Relaxed structures: LiBr

The outermost plane of Li on both faces of a (001) film of LiBr was replaced by Na, Cu or Ag. The film has 10 atoms in its cell. They relaxed, at the in-plane lattice that an earlier step gave it.

A (001) film of LiBr, about 14 Å thick, relaxed in PBEsol:
10
Lattice="3.8261 0 0 0 3.8261 0 0 0 23.8221" pbc="T T F"
Br 0 0 6.435
Li 1.913 1.913 6.652
Li 0 0 9.133
Br 1.913 1.913 9.222
Br 0 0 11.911
Li 1.913 1.913 11.911
Br 1.913 1.913 14.6
Li 0 0 14.689
Li 1.913 1.913 17.17
Br 0 0 17.387

A (001) film of LiBr, about 14 Å thick, with Na for the outermost Li, relaxed in PBEsol:
10
Lattice="3.8261 0 0 0 3.8261 0 0 0 23.952" pbc="T T F"
Br 0 0 6.312
Na 1.913 1.913 6.402
Li 0 0 9.235
Br 1.913 1.913 9.291
Br 0 0 11.976
Li 1.913 1.913 11.976
Li 0 0 14.717
Br 1.913 1.913 14.661
Br 0 0 17.64
Na 1.913 1.913 17.55

A (001) film of LiBr, about 14 Å thick, with Cu for the outermost Li, relaxed in PBEsol:
10
Lattice="3.8261 0 0 0 3.8261 0 0 0 23.952" pbc="T T F"
Br 0 0 6.472
Cu 1.913 1.913 6.827
Li 0 0 9.105
Br 1.913 1.913 9.271
Br 0 0 11.976
Li 1.913 1.913 11.976
Br 1.913 1.913 14.681
Li 0 0 14.847
Cu 1.913 1.913 17.125
Br 0 0 17.48

A (001) film of LiBr, about 14 Å thick, with Ag for the outermost Li, relaxed in PBEsol:
10
Lattice="3.8261 0 0 0 3.8261 0 0 0 23.952" pbc="T T F"
Br 0 0 6.248
Ag 1.913 1.913 6.494
Li 0 0 9.177
Br 1.913 1.913 9.291
Br 0 0 11.976
Li 1.913 1.913 11.976
Br 1.913 1.913 14.661
Li 0 0 14.775
Ag 1.913 1.913 17.458
Br 0 0 17.704
